Relaxed structures: LaNi5

Biaxial strain was applied to LaNi5 in the (0001) plane. Positive strain is tensile. The atoms and the rest of the lattice relaxed, so that the only stress is the imposed one.

LaNi5 (P6/mmm), spin-polarized, relaxed in LDA (CP2K):
{"group": "P6/mmm", "cell": {"a": 4.878, "c": 3.869}, "sites": [["La", "1a", 0, 0, 0], ["Ni", "2c", "1/3", "2/3", 0], ["Ni", "3g", 0, 0.5, 0.5]]}

LaNi5 (P6/mmm), -1% biaxial strain in the (0001) plane, spin-polarized, relaxed in PBEsol (VASP):
{"group": "P6/mmm", "cell": {"a": 4.865, "c": 3.947}, "sites": [["La", "1a", 0, 0, 0], ["Ni", "2c", "1/3", "2/3", 0], ["Ni", "3g", 0, 0.5, 0.5]]}

LaNi5 (P6/mmm), -1% biaxial strain in the (0001) plane, spin-polarized, relaxed in LDA (CP2K):
{"group": "P6/mmm", "cell": {"a": 4.829, "c": 3.9}, "sites": [["La", "1a", 0, 0, 0], ["Ni", "2c", "1/3", "2/3", 0], ["Ni", "3g", 0, 0.5, 0.5]]}

LaNi5 (P6/mmm), -0.5% biaxial strain in the (0001) plane, spin-polarized, relaxed in PBEsol (VASP):
{"group": "P6/mmm", "cell": {"a": 4.89, "c": 3.933}, "sites": [["La", "1a", 0, 0, 0], ["Ni", "2c", "1/3", "2/3", 0], ["Ni", "3g", 0, 0.5, 0.5]]}

LaNi5 (P6/mmm), -0.5% biaxial strain in the (0001) plane, spin-polarized, relaxed in LDA (CP2K):
{"group": "P6/mmm", "cell": {"a": 4.854, "c": 3.884}, "sites": [["La", "1a", 0, 0, 0], ["Ni", "2c", "1/3", "2/3", 0], ["Ni", "3g", 0, 0.5, 0.5]]}

LaNi5 (P6/mmm), +0.5% biaxial strain in the (0001) plane, spin-polarized, relaxed in PBEsol (VASP):
{"group": "P6/mmm", "cell": {"a": 4.939, "c": 3.904}, "sites": [["La", "1a", 0, 0, 0], ["Ni", "2c", "1/3", "2/3", 0], ["Ni", "3g", 0, 0.5, 0.5]]}

LaNi5 (P6/mmm), +0.5% biaxial strain in the (0001) plane, spin-polarized, relaxed in LDA (CP2K):
{"group": "P6/mmm", "cell": {"a": 4.903, "c": 3.853}, "sites": [["La", "1a", 0, 0, 0], ["Ni", "2c", "1/3", "2/3", 0], ["Ni", "3g", 0, 0.5, 0.5]]}

LaNi5 (P6/mmm), +1% biaxial strain in the (0001) plane, spin-polarized, relaxed in PBEsol (VASP):
{"group": "P6/mmm", "cell": {"a": 4.963, "c": 3.889}, "sites": [["La", "1a", 0, 0, 0], ["Ni", "2c", "1/3", "2/3", 0], ["Ni", "3g", 0, 0.5, 0.5]]}

LaNi5 (P6/mmm), +1% biaxial strain in the (0001) plane, spin-polarized, relaxed in LDA (CP2K):
{"group": "P6/mmm", "cell": {"a": 4.927, "c": 3.837}, "sites": [["La", "1a", 0, 0, 0], ["Ni", "2c", "1/3", "2/3", 0], ["Ni", "3g", 0, 0.5, 0.5]]}

LaNi5 (P6/mmm), +1% biaxial strain in the (0001) plane, other dimensions held, spin-polarized, relaxed in PBEsol (VASP):
{"group": "P6/mmm", "cell": {"a": 4.963, "c": 3.918}, "sites": [["La", "1a", 0, 0, 0], ["Ni", "2c", "1/3", "2/3", 0], ["Ni", "3g", 0, 0.5, 0.5]]}

LaNi5 (P6/mmm), +1% biaxial strain in the (0001) plane, other dimensions held, spin-polarized, relaxed in LDA (CP2K):
{"group": "P6/mmm", "cell": {"a": 4.927, "c": 3.869}, "sites": [["La", "1a", 0, 0, 0], ["Ni", "2c", "1/3", "2/3", 0], ["Ni", "3g", 0, 0.5, 0.5]]}
